Relaxed structures: SnO2

Biaxial strain was applied to SnO2 in the (001) plane. Positive strain is tensile. The atoms and the rest of the lattice relaxed, so that the only stress is the imposed one.

SnO2 (P42/mnm), -0.8% biaxial strain in the (001) plane, relaxed in PBEsol (Quantum ESPRESSO):
{"group": "P4_2/mnm", "cell": {"a": 4.737, "c": 3.24}, "sites": [["O", "4f", 0.1935, 0.8065, 0.5], ["Sn", "2a", 0, 0, 0]]}

SnO2 (P42/mnm), -0.8% biaxial strain in the (001) plane, relaxed in LDA (CP2K):
{"group": "P4_2/mnm", "cell": {"a": 4.66, "c": 3.205}, "sites": [["O", "4f", 0.1932, 0.8068, 0.5], ["Sn", "2a", 0, 0, 0]]}

SnO2 (P42/mnm), -1.6% biaxial strain in the (001) plane, relaxed in PBEsol (Quantum ESPRESSO):
{"group": "P4_2/mnm", "cell": {"a": 4.699, "c": 3.26}, "sites": [["O", "4f", 0.1933, 0.8067, 0.5], ["Sn", "2a", 0, 0, 0]]}

SnO2 (P42/mnm), -1.6% biaxial strain in the (001) plane, relaxed in LDA (CP2K):
{"group": "P4_2/mnm", "cell": {"a": 4.622, "c": 3.223}, "sites": [["O", "4f", 0.1931, 0.8069, 0.5], ["Sn", "2a", 0, 0, 0]]}

SnO2 (P42/mnm), -2.4% biaxial strain in the (001) plane, relaxed in PBEsol (Quantum ESPRESSO):
{"group": "P4_2/mnm", "cell": {"a": 4.661, "c": 3.282}, "sites": [["O", "4f", 0.1929, 0.8071, 0.5], ["Sn", "2a", 0, 0, 0]]}

SnO2 (P42/mnm), -2.4% biaxial strain in the (001) plane, relaxed in r2SCAN (VASP):
{"group": "P4_2/mnm", "cell": {"a": 4.647, "c": 3.259}, "sites": [["O", "4f", 0.1936, 0.8064, 0.5], ["Sn", "2a", 0, 0, 0]]}

SnO2 (P42/mnm), -2.4% biaxial strain in the (001) plane, relaxed in LDA (CP2K):
{"group": "P4_2/mnm", "cell": {"a": 4.584, "c": 3.243}, "sites": [["O", "4f", 0.1929, 0.8071, 0.5], ["Sn", "2a", 0, 0, 0]]}

SnO2 (P42/mnm), -2.4% biaxial strain in the (001) plane, other dimensions held, relaxed in PBEsol (Quantum ESPRESSO):
{"group": "P4_2/mnm", "cell": {"a": 4.661, "c": 3.221}, "sites": [["O", "4f", 0.1938, 0.8062, 0.5], ["Sn", "2a", 0, 0, 0]]}

SnO2 (P42/mnm), -2.4% biaxial strain in the (001) plane, other dimensions held, relaxed in r2SCAN (VASP):
{"group": "P4_2/mnm", "cell": {"a": 4.647, "c": 3.199}, "sites": [["O", "4f", 0.1944, 0.8056, 0.5], ["Sn", "2a", 0, 0, 0]]}

SnO2 (P42/mnm), -2.4% biaxial strain in the (001) plane, other dimensions held, relaxed in LDA (CP2K):
{"group": "P4_2/mnm", "cell": {"a": 4.584, "c": 3.188}, "sites": [["O", "4f", 0.1935, 0.8065, 0.5], ["Sn", "2a", 0, 0, 0]]}
